Trigonal Rh4Sb3AsSe4 from first principles

Rh4Sb3AsSe4 was derived from RhSbSe (P213) by replacing 25% of the Sb by As in an ordered pattern.

The geometry is from HSE06 (420 eV cutoff) under symmetry constraints. Values from r2SCAN and r2SCAN+SOC follow a separate relaxation.

Computing times, on virtual CPUs of a shared AMD EPYC server
Method | k-points | One run
HSE06 | 3×3×3 | 98 s on 2 CPUs
r2SCAN | 4×4×4 | 65 s on 1 CPU
r2SCAN+SOC | 4×4×4 | 86 s on 2 CPUs
DD-r2SCANH+SOC | 2×2×2 | 2.9 min on 4 CPUs
One run is the wall time to compute the 12-atom cell from scratch, at fixed geometry with those k-points, plus any analysis of its bands, orbitals and charges, which differs between methods. One run of DD-r2SCANH+SOC leaves out the run for its permittivity. Semilocal runs correct the energies, forces and stresses of HSE06 for a coarse k-mesh, and a single run's time leaves them out.

The HSE06 k-mesh is coarse, which can put its gap about 0.05 eV off.

data_Rh4Sb3AsSe4
_symmetry_space_group_name_H-M 'R3'
_symmetry_Int_Tables_number 146
_cell_length_a 8.622
_cell_length_b 8.622
_cell_length_c 10.698
_cell_angle_alpha 90
_cell_angle_beta 90
_cell_angle_gamma 120
loop_
_atom_site_label
_atom_site_fract_x
_atom_site_fract_y
_atom_site_fract_z
Se1 0 0 0.8638
Se2 0.0867 0.4172 0.0435
Rh1 0 0 0.2548
Rh2 0.0054 0.4973 0.2497
As1 0 0 0.6304
Sb1 0.2491 0.2521 0.1237

At 0 K, HSE06 finds no imaginary vibration at the zone centre. Its HSE06 energy of mixing from RhSbSe and RhAsSe in the P213 structure is +20 meV/atom.

Band gap (eV): HSE06 gives 1.08, r2SCAN gives 0.68, r2SCAN+SOC gives 0.64
Formation energy (eV/atom): HSE06 gives −0.767, r2SCAN gives −0.625, r2SCAN+SOC gives −0.622
Volume per atom (Å³): HSE06 gives 19.13, r2SCAN gives 19.54, r2SCAN+SOC gives 19.54
Harmonic-mean electron mass (m_e): r2SCAN gives 0.351, r2SCAN+SOC gives 0.357
Harmonic-mean hole mass (m_e): r2SCAN gives 0.35, r2SCAN+SOC gives 0.35

In HSE06 the gap is indirect.